Crystal record: HfTaSSe3 (Cm)

The starting structure is that of HfSe2 (P-3m1), with 1/2 of the Hf replaced by Ta and 1/4 of the Se replaced by S in one ordered arrangement.

Method
The geometry is from PBE+D3(BJ) (420 eV cutoff) under symmetry constraints.

Computing times, on virtual CPUs of a shared Intel Xeon (Granite Rapids) server
Method | k-points | One run
PBE+D3(BJ) | 11×7×11 | 68 s on 12 CPUs
r2SCAN+D3(BJ) | 11×7×11 | 4.6 min on 2 CPUs
One run is the wall time to compute the 6-atom cell from scratch, at fixed geometry with those k-points, plus any analysis of its bands, orbitals and charges, which differs between methods.

The density of states is a broadened average over interpolated bands, and can be 20% or more from the value at the Fermi level itself. The formation energy's elemental references include the S8 molecule. The k-mesh alone can make changes of about 3% in the density of states, so its trend here is hardly resolved.

Structure
The crystal is monoclinic (Cm). Its primitive cell in JSON:
{"lattice_angstrom": [[0.0, 3.5336, 0.0], [-2.7879, 0.0, 5.4746], [6.7667, -1.7668, -0.0053]], "species": ["S", "Se", "Se", "Se", "Hf", "Ta"], "fractional": [[0.8753, 0.201, 0.7505], [0.134, 0.8086, 0.2681], [0.362, 0.7017, 0.7241], [0.6346, 0.2953, 0.2692], [0.4965, 0.4929, 0.9929], [0.9976, 0.0005, 0.9952]]}

Properties
Property | PBE+D3(BJ)
Formation energy (eV/atom) | −1.130
Density of states within 0.4 eV of E_F (states/eV per atom) | 0.35